Relaxed structures: ScCu2Si2

In ScCu2Si2, one Sc atom in 5 was replaced by Ti or Zr. All runs used one cell of 25 atoms, in which the atoms and the lattice relaxed.

ScCu2Si2 (I4/mmm), relaxed in r2SCAN (VASP):
{"group": "I4/mmm", "cell": {"a": 3.804, "c": 10.03}, "sites": [["Cu", "4d", 0, 0.5, 0.25], ["Sc", "2a", 0, 0, 0], ["Si", "4e", 0, 0, 0.3866]]}

ScCu2Si2 (I4/mmm), relaxed in SG4 (VASP):
{"group": "I4/mmm", "cell": {"a": 3.769, "c": 10.039}, "sites": [["Cu", "4d", 0, 0.5, 0.25], ["Sc", "2a", 0, 0, 0], ["Si", "4e", 0, 0, 0.3871]]}

Ti substituting for Sc in ScCu2Si2 (I4/mmm), 1 in 5, relaxed in r2SCAN (VASP):
{"group": "I4/m", "cell": {"a": 8.433, "c": 10.059}, "sites": [["Cu", "4d", 0, 0.5, 0.25], ["Cu", "16i", 0.101, 0.7999, 0.2516], ["Sc", "8h", 0.0995, 0.3007, 0.5], ["Si", "4e", 0, 0, 0.3877], ["Si", "16i", 0.098, 0.2962, 0.1127], ["Ti", "2a", 0, 0, 0]]}

Ti substituting for Sc in ScCu2Si2 (I4/mmm), 1 in 5, relaxed in PBEsol (VASP):
{"group": "I4/m", "cell": {"a": 8.36, "c": 10.075}, "sites": [["Cu", "4d", 0, 0.5, 0.25], ["Cu", "16i", 0.101, 0.7998, 0.2518], ["Sc", "8h", 0.0995, 0.3006, 0.5], ["Si", "4e", 0, 0, 0.3882], ["Si", "16i", 0.098, 0.2961, 0.1123], ["Ti", "2a", 0, 0, 0]]}

Ti substituting for Sc in ScCu2Si2 (I4/mmm), 1 in 5, relaxed in SG4 (VASP):
{"group": "I4/m", "cell": {"a": 8.349, "c": 10.091}, "sites": [["Cu", "4d", 0, 0.5, 0.25], ["Cu", "16i", 0.1009, 0.7998, 0.2517], ["Sc", "8h", 0.0994, 0.3006, 0.5], ["Si", "4e", 0, 0, 0.3885], ["Si", "16i", 0.098, 0.296, 0.112], ["Ti", "2a", 0, 0, 0]]}

Zr substituting for Sc in ScCu2Si2 (I4/mmm), 1 in 5, relaxed in r2SCAN (VASP):
{"group": "I4/m", "cell": {"a": 8.498, "c": 10.012}, "sites": [["Cu", "4d", 0, 0.5, 0.25], ["Cu", "16i", 0.1002, 0.8004, 0.2499], ["Sc", "8h", 0.1, 0.3004, 0.5], ["Si", "4e", 0, 0, 0.3866], ["Si", "16i", 0.1001, 0.3, 0.1138], ["Zr", "2a", 0, 0, 0]]}

Zr substituting for Sc in ScCu2Si2 (I4/mmm), 1 in 5, relaxed in PBEsol (VASP):
{"group": "I4/m", "cell": {"a": 8.431, "c": 10.011}, "sites": [["Cu", "4d", 0, 0.5, 0.25], ["Cu", "16i", 0.1001, 0.8004, 0.2497], ["Sc", "8h", 0.1001, 0.3003, 0.5], ["Si", "4e", 0, 0, 0.3868], ["Si", "16i", 0.1003, 0.3002, 0.1135], ["Zr", "2a", 0, 0, 0]]}

Zr substituting for Sc in ScCu2Si2 (I4/mmm), 1 in 5, relaxed in SG4 (VASP):
{"group": "I4/m", "cell": {"a": 8.424, "c": 10.025}, "sites": [["Cu", "4d", 0, 0.5, 0.25], ["Cu", "16i", 0.1001, 0.8004, 0.2497], ["Sc", "8h", 0.1001, 0.3003, 0.5], ["Si", "4e", 0, 0, 0.3871], ["Si", "16i", 0.1003, 0.3002, 0.1132], ["Zr", "2a", 0, 0, 0]]}
